Relaxed structures: Fe7Pt2Co5

Hydrostatic pressure was applied to Fe7Pt2Co5. The atoms and the lattice relaxed at each pressure.

Fe7Pt2Co5 (P4/mmm), spin-polarized, relaxed in PBEsol (VASP):
{"group": "P4/mmm", "cell": {"a": 2.727, "c": 21.954}, "sites": [["Co", "1c", 0.5, 0.5, 0], ["Co", "2h", 0.5, 0.5, 0.1304], ["Co", "2h", 0.5, 0.5, 0.4352], ["Fe", "1b", 0, 0, 0.5], ["Fe", "2g", 0, 0, 0.0662], ["Fe", "2g", 0, 0, 0.1996], ["Fe", "2g", 0, 0, 0.3663], ["Pt", "2h", 0.5, 0.5, 0.283]]}

Fe7Pt2Co5 (P4/mmm), at 3 GPa, spin-polarized, relaxed in PBEsol (VASP):
{"group": "P4/mmm", "cell": {"a": 2.712, "c": 21.89}, "sites": [["Co", "1c", 0.5, 0.5, 0], ["Co", "2h", 0.5, 0.5, 0.1305], ["Co", "2h", 0.5, 0.5, 0.4353], ["Fe", "1b", 0, 0, 0.5], ["Fe", "2g", 0, 0, 0.0662], ["Fe", "2g", 0, 0, 0.1996], ["Fe", "2g", 0, 0, 0.3664], ["Pt", "2h", 0.5, 0.5, 0.283]]}

Fe7Pt2Co5 (P4/mmm), at 6 GPa, spin-polarized, relaxed in PBEsol (VASP):
{"group": "P4/mmm", "cell": {"a": 2.699, "c": 21.827}, "sites": [["Co", "1c", 0.5, 0.5, 0], ["Co", "2h", 0.5, 0.5, 0.1305], ["Co", "2h", 0.5, 0.5, 0.4354], ["Fe", "1b", 0, 0, 0.5], ["Fe", "2g", 0, 0, 0.0662], ["Fe", "2g", 0, 0, 0.1996], ["Fe", "2g", 0, 0, 0.3664], ["Pt", "2h", 0.5, 0.5, 0.283]]}

Fe7Pt2Co5 (P4/mmm), at 12 GPa, spin-polarized, relaxed in PBEsol (VASP):
{"group": "P4/mmm", "cell": {"a": 2.677, "c": 21.686}, "sites": [["Co", "1c", 0.5, 0.5, 0], ["Co", "2h", 0.5, 0.5, 0.1306], ["Co", "2h", 0.5, 0.5, 0.4353], ["Fe", "1b", 0, 0, 0.5], ["Fe", "2g", 0, 0, 0.0663], ["Fe", "2g", 0, 0, 0.1996], ["Fe", "2g", 0, 0, 0.3664], ["Pt", "2h", 0.5, 0.5, 0.283]]}
